Relaxed structures: MnGe

In MnGe, every Ge atom was replaced by Si, Ga or Pb. Each began in the structure of MnGe, and the atoms and the lattice relaxed within its symmetry.

MnSi (P213), held on the lattice of MnGe, spin-polarized, relaxed in PBEsol (VASP):
{"group": "P2_13", "cell": {"a": 4.682}, "sites": [["Mn", "4a", 0.1322, 0.3678, 0.6322], ["Si", "4a", 0.1566, 0.1566, 0.1566]]}
